PdAuGe2 (Pmn21)

PdAuGe2 was derived from IrAuGe2 (Pmn21; itself made from PtSi by substitution) by replacing Ir by Pd.

We optimised the atoms and lattice with plane-wave PBE in Quantum ESPRESSO, keeping the symmetry. For comparison we relaxed it with the machine-learned potential PET-OMAD-S, SCAN (VASP) and PBEsol (VASP).

Computing times, on virtual CPUs of a shared server
Method | k-points | One run
PBE (Quantum ESPRESSO) | 10×6×6 | 2.5 min on 8 CPUs
PBEsol (VASP) | 10×6×6 | not given
SCAN (VASP) | 10×6×6 | not given
PET-OMAD-S | n/a | under 1 s on 1 CPU
One run is the wall time to compute the 8-atom cell from scratch, at fixed geometry with those k-points, plus any analysis of its bands, orbitals and charges, which differs between methods.

The density of states is a broadened average over interpolated bands, and can be 20% or more from the value at the Fermi level itself.

The crystal is orthorhombic (Pmn21). Its primitive cell in JSON:
{"lattice_angstrom": [[3.8861, 0.0, 0.0], [0.0, 5.7944, 0.0], [0.0, 0.0, 6.4324]], "species": ["Ge", "Ge", "Ge", "Ge", "Pd", "Pd", "Au", "Au"], "fractional": [[0.5, 0.0686, 0.9116], [0.0, 0.4429, 0.0851], [0.5, 0.5571, 0.5851], [0.0, 0.9314, 0.4116], [0.0, 0.2529, 0.6958], [0.5, 0.7471, 0.1958], [0.5, 0.24, 0.3074], [0.0, 0.76, 0.8074]]}

Formation energy (eV/atom): PBE gives −0.178, PET-OMAD-S gives −0.243, SCAN gives −0.260, PBEsol gives −0.227
Volume per atom (Å³): PBE gives 18.11, PET-OMAD-S gives 16.96, SCAN gives 17.30, PBEsol gives 17.26
Bulk modulus (GPa): PET-OMAD-S gives 120
Density of states at E_F (states/eV per atom): PBE gives 0.41, SCAN gives 0.35, PBEsol gives 0.40

It has no band gap in PBE.

At 0 K, PET-OMAD-S finds no imaginary vibration in a supercell of 64 atoms.